Computed properties of Rb2FeRuO6 (R3m)

This crystal was modelled from KRuO3 (R-3) by replacing K by Rb, then replacing 50% of the Ru by Fe in an ordered pattern.

How was it computed?
Our DFT code relaxed the cell in r2SCAN, with our DFT code's soft PAW datasets, plane waves to 500 eV, Gaussian smearing of 0.1 eV. A copy was also relaxed with PBEsol (our DFT code).

Computing times, on virtual CPUs of a shared AMD EPYC server
Method | k-points | One run
r2SCAN (our DFT code) | 8×8×8 | 1.7 min on 2 CPUs
PBEsol (our DFT code) | 8×8×8 | 1.8 min on 1 CPU
TPSS (VASP) | 8×8×8 | not given
rMS-RPBEl (VASP) | 8×8×8 | not given
HSE06 (our DFT code) | 8×8×8 | 1.7 min on 16 CPUs
PBEsol+DMFT (w2dynamics) | 8×8×8 | not given
One run is the wall time to compute the 10-atom cell from scratch, at fixed geometry with those k-points, plus any analysis of its bands, orbitals and charges, which differs between methods. DMFT's k-points and times are for primitive cells, which can have fewer atoms, and one run covers its bands and all the iterations of its loop.

A machine-learned potential finds that this structure, once disturbed, distorts and gains at least 8 meV per atom. r2SCAN tends to overstate a metal's moments. r2SCAN often misses the gap of magnetic compounds like this one. Bulk Rb2FeRuO6 was computed with parallel spins. At its relaxed geometry under PBEsol, the lower of two antiparallel starts ends within 15 meV per magnetic atom, so the true order is left open. That test may not hold for r2SCAN, which finds much larger moments.

Where are the atoms?
The crystal is trigonal, R3m (No. 160, hexagonal axes), with a = 5.241 Å, c = 18.414 Å. Its sites are O 9b (0.1635, 0.3270, 0.2713), 9b (0.0040, 0.5020, 0.0621); Rb 3a (0, 0, 0.1257), 3a (0, 0, 0.8744); Fe 3a (0, 0, 0.3336); Ru 3a (0, 0, 0.6663).

What does the calculation predict?
Formation energy (eV/atom): r2SCAN gives −1.355, PBEsol gives −1.313
Spin moment per atom (μB): r2SCAN gives 0.18, PBEsol gives 0.13
Volume per atom (Å³): r2SCAN gives 14.60, PBEsol gives 14.33
Bulk modulus (GPa): PBEsol gives 66

It has no band gap in r2SCAN, and the states at the Fermi level are mainly O p, Ru d and Fe d. The machine-learned potential MACE-MPA-0 disagrees on the volume per atom, giving 16.73 Å³. Local-orbital PBEsol in the program CP2K has no result, as it didn't converge within the allowed steps. Dynamical mean-field theory (PBEsol+DMFT in w2dynamics; U = 7.2 eV and J = 0.82 eV on Fe d; U = 4.8 eV and J = 0.62 eV on Ru d; a static U of 8 eV on O p) describes the paramagnet at 600 K. Such results depend on U and J, and some true Mott insulators stay metals. The paramagnet is a bad metal, in which d electrons of Fe scatter too strongly to form quasiparticles, so it has no mass enhancement. It has unscreened d moments of up to 1.7 μB.

What is known of its stability?
At 0 K, r2SCAN finds it unstable, with imaginary vibration at the zone centre (down to 127i cm⁻¹), though PBEsol finds no imaginary vibration at the zone centre.